Relaxed structures: In5AlP6

One point defect at a time was put into In5AlP6: In vacancy (site 2 of 5); Al-on-In antisite (site 3 of 5). The perfect cell has 24 atoms. Its lattice was held, and the atoms relaxed.

In5AlP6 (P1), relaxed in PBEsol (GPAW):
24
Lattice="-2.3666 4.1047 6.6975 2.3666 4.1047 -6.6975 -10.6549 2.0523 -0.0018" pbc="T T T"
Al -2.373 4.104 -3.35
In -5.878 6.158 -3.351
In 1.147 2.052 -3.336
In 1.147 6.157 -3.336
P -0.127 4.105 -2.56
P -3.435 6.156 -2.579
P -7.099 4.105 -2.502
P -7.099 8.21 -2.502
In -3.555 2.052 -0.005
In -7.078 4.105 0.024
In -0.02 4.105 -0.031
In -3.555 6.157 -0.005
In -7.078 8.21 0.024
P -8.3 2.053 0.822
P -1.182 2.052 0.842
P -8.3 6.157 0.822
P -1.182 6.157 0.842
P -4.722 4.104 0.952
P -4.722 8.209 0.952
Al -4.739 4.104 3.347
In -8.244 6.158 3.346
P -2.494 4.105 4.137
P -5.802 6.156 4.118
In -2.386 4.105 6.666

A neutral In vacancy (site 2 of 5) in In5AlP6 (P1), 24-atom cell, relaxed in PBEsol (GPAW):
23
Lattice="-2.3666 4.1047 6.6975 2.3666 4.1047 -6.6975 -10.6549 2.0523 -0.0018" pbc="T T T"
Al -2.365 4.111 -3.351
In -5.913 6.222 -3.356
P -0.099 4.178 -2.588
P -3.446 6.17 -2.578
P -7.095 4.11 -2.533
In -7.102 8.217 -0.128
In -0.051 0.054 -0.049
In -0.053 4.04 -0.036
In -7.073 4.106 0.001
In -3.543 6.163 0
In -3.45 2.053 0.074
P -8.303 2.043 0.801
P -8.296 6.175 0.806
P -1.156 6.156 0.845
P -4.746 8.219 0.928
P -4.712 4.104 0.96
P -1.137 2.041 1.15
Al -4.686 4.106 3.369
In -8.247 6.114 3.354
In -1.259 6.142 3.383
P -9.659 4.123 4.042
P -2.419 3.976 4.104
P -5.781 6.153 4.168

A neutral Al-on-In antisite (site 3 of 5) in In5AlP6 (P1), 24-atom cell, relaxed in PBEsol (GPAW):
24
Lattice="-2.3666 4.1047 6.6975 2.3666 4.1047 -6.6975 -10.6549 2.0523 -0.0018" pbc="T T T"
P -5.864 6.065 -5.907
Al -2.398 4.105 -3.377
In -5.881 6.158 -3.354
In -9.478 8.208 -3.312
P -0.143 4.109 -2.578
P -3.439 6.158 -2.58
P -7.107 4.106 -2.505
P -7.08 8.209 -2.389
In -3.553 2.033 0.008
In -7.082 4.105 0.026
In -0.01 4.121 -0.038
In -3.591 6.176 -0.007
Al -7.087 8.209 0.019
P -8.246 6.248 0.784
P -1.206 6.166 0.835
P -1.151 2.045 0.856
P -4.856 8.214 0.904
P -4.717 4.1 0.954
In -8.245 6.156 3.343
Al -4.735 4.103 3.35
In -1.228 6.159 3.356
P -2.488 4.101 4.143
P -5.799 6.154 4.125
In -13.003 6.142 6.673
